Nb2CoB2 (P4/mnc)

The starting structure is that of Nb2OsB2 (P4/mnc), with Os replaced by Co.

VASP relaxed the atoms and the lattice in PBE, with PBE PAW potentials (B, Co, Nb_pv), a 520 eV cutoff, Gaussian smearing of 0.1 eV and 5×5×4 k-points along the computed cell's own vectors. The spins are collinear and spin–orbit coupling is left out, so no moment has an orbital part. An atom's moment is the part within a sphere round it, so the atoms' moments needn't add up to the cell's. In a test, such moments on V to Ni lay typically 0.2 to 0.4 μB from measured ordered moments. In a test, a search of spin orders like the one below ended with antiparallel spins for three in four known antiferromagnets, and with parallel ones for seven in eight ferromagnets.

Computing times, on virtual CPUs of a shared Intel Xeon server
Method | k-points | Work | Runs | Total CPU time
PBE (VASP) | 5×5×4 | 1 cell of 20 atoms, relaxed | 6 | 87 min
A total includes any relaxation, mostly from another method's geometry, and further runs for band edges, spin states, other properties or references, whose cells and meshes can differ.

The PBE formation energy is against the pure elements, each relaxed by the same method, and has no fitted corrections. In a test on known compounds, such values lay typically 0.05 eV per atom from measured enthalpies, and over 0.18 in one case of ten. It doesn't show whether the crystal is stable against other compounds.

The crystal is tetragonal (P4/mnc). Its 20-atom cell in extended XYZ format, in Å:
20
Lattice="5.8431 0 0 0 5.8431 0 0 0 6.6833" pbc="T T T"
B 2.282 5.204 1.671
B 3.561 0.64 1.671
B 0.64 2.282 5.012
B 5.204 3.561 5.012
B 5.204 3.561 1.671
B 0.64 2.282 1.671
B 2.282 5.204 5.012
B 3.561 0.64 5.012
Co 2.922 2.922 1.63
Co 0 0 4.971
Co 2.922 2.922 5.053
Co 0 0 1.712
Nb 3.971 4.772 3.342
Nb 1.872 1.072 3.342
Nb 4.793 1.85 0
Nb 1.05 3.993 0
Nb 4.772 1.872 3.342
Nb 1.072 3.971 3.342
Nb 1.85 1.05 0
Nb 3.993 4.793 0

Spin moments in μB, in the same order of atoms:
PBE: 0.00 0.00 0.00 0.00 0.00 0.00 0.00 0.00 1.18 1.18 1.18 1.18 0.16 0.16 0.16 0.16 0.16 0.16 0.16 0.16

Net spin moment of the 20-atom cell: PBE gives 6.10 μB
Formation energy: PBE gives −0.584 eV/atom
Volume: PBE gives 11.41 Å³ per atom

In PBE the state given has parallel spins, and no gap or one of under 0.1 eV. Its spins started with sizes of 2.5 μB on Co. The crystal was first relaxed from a start with parallel spins, and two other patterns of signs were then tried at that geometry. The first state is the one given. The nearest other had antiparallel spins that cancel, and lay within 1 meV per atom of Co of it, above or below. So small a difference leaves the true order open. The relaxation kept the symmetry of the atoms and their starting spins. Any distortions of under 0.02 Å were then averaged out.